Relaxed structures: Sr3Sb2P

Shear strain was applied to Sr3Sb2P between [1-100] and [11-20]. The strain is the decrease of the right angle between them, in hundredths of a radian. Indices refer to the conventional cell of the ordered crystal (P-62m). Only the atoms relaxed in the strained cells.

Sr3Sb2P (P-62m), relaxed in HSE06 (VASP):
{"group": "P-62m", "cell": {"a": 8.577, "c": 6.455}, "sites": [["P", "2e", 0, 0, 0.3207], ["Sb", "4h", "1/3", "2/3", 0.2238], ["Sr", "3f", 0, 0.2937, 0], ["Sr", "3g", 0, 0.6663, 0.5]]}

Sr3Sb2P (P-62m), relaxed in PBEsol (VASP):
{"group": "P-62m", "cell": {"a": 8.471, "c": 6.418}, "sites": [["P", "2e", 0, 0, 0.32], ["Sb", "4h", "1/3", "2/3", 0.2247], ["Sr", "3f", 0, 0.2926, 0], ["Sr", "3g", 0, 0.6656, 0.5]]}

Sr3Sb2P (P-62m), relaxed in r2SCAN (VASP):
{"group": "P-62m", "cell": {"a": 8.574, "c": 6.509}, "sites": [["P", "2e", 0, 0, 0.3215], ["Sb", "4h", "1/3", "2/3", 0.2214], ["Sr", "3f", 0, 0.2926, 0], ["Sr", "3g", 0, 0.6651, 0.5]]}

Sr3Sb2P (P-62m), relaxed in GAM (VASP):
{"group": "P-62m", "cell": {"a": 8.667, "c": 6.597}, "sites": [["P", "2e", 0, 0, 0.3297], ["Sb", "4h", "1/3", "2/3", 0.2206], ["Sr", "3f", 0, 0.2934, 0], ["Sr", "3g", 0, 0.67, 0.5]]}

Sr3Sb2P (P-62m), +1.2% shear strain between [1-100] and [11-20], relaxed in HSE06 (VASP):
{"group": "Pm", "cell": {"a": 8.533, "b": 6.454, "c": 8.577, "beta": 119.48}, "sites": [["P", "2c", 0.0004, 0.3207, 0.0002], ["Sb", "2c", 0.3333, 0.2238, 0.6665], ["Sb", "2c", 0.6666, 0.2238, 0.3334], ["Sr", "1a", 0.0009, 0, 0.2942], ["Sr", "1a", 0.2947, 0, 0.0004], ["Sr", "1a", 0.7071, 0, 0.7066], ["Sr", "1b", 0.3325, 0.5, 0.333], ["Sr", "1b", 0.6653, 0.5, 0.9996], ["Sr", "1b", 0.999, 0.5, 0.6659]]}

Sr3Sb2P (P-62m), +1.2% shear strain between [1-100] and [11-20], relaxed in PBEsol (VASP):
{"group": "Pm", "cell": {"a": 8.426, "b": 6.419, "c": 8.47, "beta": 119.48}, "sites": [["P", "2c", 0.0002, 0.3199, 0.0001], ["Sb", "2c", 0.3333, 0.2245, 0.6664], ["Sb", "2c", 0.6666, 0.2245, 0.3336], ["Sr", "1a", 0.0012, 0, 0.2931], ["Sr", "1a", 0.2938, 0, 0.0006], ["Sr", "1a", 0.7088, 0, 0.7082], ["Sr", "1b", 0.3329, 0.5, 0.3336], ["Sr", "1b", 0.6641, 0.5, 0.9994], ["Sr", "1b", 0.9988, 0.5, 0.665]]}

Sr3Sb2P (P-62m), +1.2% shear strain between [1-100] and [11-20], relaxed in r2SCAN (VASP):
{"group": "Pm", "cell": {"a": 8.53, "b": 6.508, "c": 8.575, "beta": 119.48}, "sites": [["P", "2c", 0.0003, 0.3215, 0.0002], ["Sb", "2c", 0.3333, 0.2215, 0.6665], ["Sb", "2c", 0.6666, 0.2215, 0.3334], ["Sr", "1a", 0.001, 0, 0.2931], ["Sr", "1a", 0.2936, 0, 0.0005], ["Sr", "1a", 0.7084, 0, 0.7079], ["Sr", "1b", 0.3337, 0.5, 0.3343], ["Sr", "1b", 0.6639, 0.5, 0.9995], ["Sr", "1b", 0.999, 0.5, 0.6646]]}

Sr3Sb2P (P-62m), +1.2% shear strain between [1-100] and [11-20], relaxed in GAM (VASP):
{"group": "Pm", "cell": {"a": 8.621, "b": 6.598, "c": 8.667, "beta": 119.48}, "sites": [["P", "2c", 0.0004, 0.3298, 0.0002], ["Sb", "2c", 0.3333, 0.2207, 0.6665], ["Sb", "2c", 0.6666, 0.2207, 0.3334], ["Sr", "1a", 0.0008, 0, 0.2938], ["Sr", "1a", 0.2942, 0, 0.0004], ["Sr", "1a", 0.7075, 0, 0.707], ["Sr", "1b", 0.329, 0.5, 0.3294], ["Sr", "1b", 0.6688, 0.5, 0.9996], ["Sr", "1b", 0.9992, 0.5, 0.6695]]}

Sr3Sb2P (P-62m), +2.4% shear strain between [1-100] and [11-20], relaxed in HSE06 (VASP):
{"group": "Pm", "cell": {"a": 8.488, "b": 6.454, "c": 8.578, "beta": 118.97}, "sites": [["P", "2c", 0.0007, 0.3207, 0.0003], ["Sb", "2c", 0.3332, 0.2238, 0.6663], ["Sb", "2c", 0.6665, 0.2238, 0.3336], ["Sr", "1a", 0.0019, 0, 0.2946], ["Sr", "1a", 0.2956, 0, 0.0009], ["Sr", "1a", 0.7082, 0, 0.7071], ["Sr", "1b", 0.3313, 0.5, 0.3324], ["Sr", "1b", 0.6642, 0.5, 0.9991], ["Sr", "1b", 0.9981, 0.5, 0.6655]]}

Sr3Sb2P (P-62m), +2.4% shear strain between [1-100] and [11-20], relaxed in PBEsol (VASP):
{"group": "Pm", "cell": {"a": 8.382, "b": 6.419, "c": 8.471, "beta": 118.97}, "sites": [["P", "2c", 0.0005, 0.3199, 0.0002], ["Sb", "2c", 0.3333, 0.2243, 0.6662], ["Sb", "2c", 0.6666, 0.2243, 0.3338], ["Sr", "1a", 0.0024, 0, 0.2936], ["Sr", "1a", 0.295, 0, 0.0011], ["Sr", "1a", 0.7102, 0, 0.7089], ["Sr", "1b", 0.3315, 0.5, 0.3327], ["Sr", "1b", 0.6627, 0.5, 0.9989], ["Sr", "1b", 0.9976, 0.5, 0.6645]]}

Sr3Sb2P (P-62m), +2.4% shear strain between [1-100] and [11-20], relaxed in r2SCAN (VASP):
{"group": "Pm", "cell": {"a": 8.486, "b": 6.508, "c": 8.576, "beta": 118.97}, "sites": [["P", "2c", 0.0007, 0.3215, 0.0003], ["Sb", "2c", 0.3332, 0.2215, 0.6663], ["Sb", "2c", 0.6665, 0.2215, 0.3335], ["Sr", "1a", 0.002, 0, 0.2936], ["Sr", "1a", 0.2946, 0, 0.0009], ["Sr", "1a", 0.7093, 0, 0.7083], ["Sr", "1b", 0.3326, 0.5, 0.3336], ["Sr", "1b", 0.6629, 0.5, 0.9991], ["Sr", "1b", 0.998, 0.5, 0.6642]]}

Sr3Sb2P (P-62m), +2.4% shear strain between [1-100] and [11-20], relaxed in GAM (VASP):
{"group": "Pm", "cell": {"a": 8.576, "b": 6.598, "c": 8.667, "beta": 118.97}, "sites": [["P", "2c", 0.0008, 0.3298, 0.0004], ["Sb", "2c", 0.3333, 0.2207, 0.6664], ["Sb", "2c", 0.6666, 0.2208, 0.3335], ["Sr", "1a", 0.0016, 0, 0.2942], ["Sr", "1a", 0.2949, 0, 0.0007], ["Sr", "1a", 0.7081, 0, 0.7072], ["Sr", "1b", 0.3279, 0.5, 0.3288], ["Sr", "1b", 0.6678, 0.5, 0.9993], ["Sr", "1b", 0.9984, 0.5, 0.6692]]}

Sr3Sb2P (P-62m), +3.6% shear strain between [1-100] and [11-20], relaxed in HSE06 (VASP):
{"group": "Pm", "cell": {"a": 8.444, "b": 6.454, "c": 8.579, "beta": 118.44}, "sites": [["P", "2c", 0.001, 0.3207, 0.0005], ["Sb", "2c", 0.3332, 0.2238, 0.6662], ["Sb", "2c", 0.6664, 0.2238, 0.3337], ["Sr", "1a", 0.0028, 0, 0.295], ["Sr", "1a", 0.2965, 0, 0.0012], ["Sr", "1a", 0.7092, 0, 0.7075], ["Sr", "1b", 0.3301, 0.5, 0.3318], ["Sr", "1b", 0.6631, 0.5, 0.9988], ["Sr", "1b", 0.9971, 0.5, 0.6651]]}

Sr3Sb2P (P-62m), +3.6% shear strain between [1-100] and [11-20], relaxed in PBEsol (VASP):
{"group": "Pm", "cell": {"a": 8.339, "b": 6.419, "c": 8.472, "beta": 118.44}, "sites": [["P", "2c", 0.0008, 0.3199, 0.0003], ["Sb", "2c", 0.3333, 0.2243, 0.666], ["Sb", "2c", 0.6665, 0.2243, 0.3339], ["Sr", "1a", 0.0034, 0, 0.2941], ["Sr", "1a", 0.2961, 0, 0.0015], ["Sr", "1a", 0.7113, 0, 0.7094], ["Sr", "1b", 0.3301, 0.5, 0.332], ["Sr", "1b", 0.6615, 0.5, 0.9985], ["Sr", "1b", 0.9965, 0.5, 0.664]]}

Sr3Sb2P (P-62m), +3.6% shear strain between [1-100] and [11-20], relaxed in r2SCAN (VASP):
{"group": "Pm", "cell": {"a": 8.442, "b": 6.508, "c": 8.576, "beta": 118.44}, "sites": [["P", "2c", 0.001, 0.3215, 0.0004], ["Sb", "2c", 0.3332, 0.2215, 0.6662], ["Sb", "2c", 0.6663, 0.2215, 0.3336], ["Sr", "1a", 0.003, 0, 0.294], ["Sr", "1a", 0.2955, 0, 0.0013], ["Sr", "1a", 0.7104, 0, 0.7087], ["Sr", "1b", 0.3314, 0.5, 0.3331], ["Sr", "1b", 0.6618, 0.5, 0.9987], ["Sr", "1b", 0.997, 0.5, 0.6637]]}

Sr3Sb2P (P-62m), +3.6% shear strain between [1-100] and [11-20], relaxed in GAM (VASP):
{"group": "Pm", "cell": {"a": 8.532, "b": 6.598, "c": 8.668, "beta": 118.44}, "sites": [["P", "2c", 0.0012, 0.3298, 0.0005], ["Sb", "2c", 0.3333, 0.2208, 0.6662], ["Sb", "2c", 0.6665, 0.2209, 0.3337], ["Sr", "1a", 0.0024, 0, 0.2946], ["Sr", "1a", 0.2957, 0, 0.001], ["Sr", "1a", 0.7089, 0, 0.7075], ["Sr", "1b", 0.3268, 0.5, 0.3283], ["Sr", "1b", 0.6668, 0.5, 0.999], ["Sr", "1b", 0.9976, 0.5, 0.6688]]}
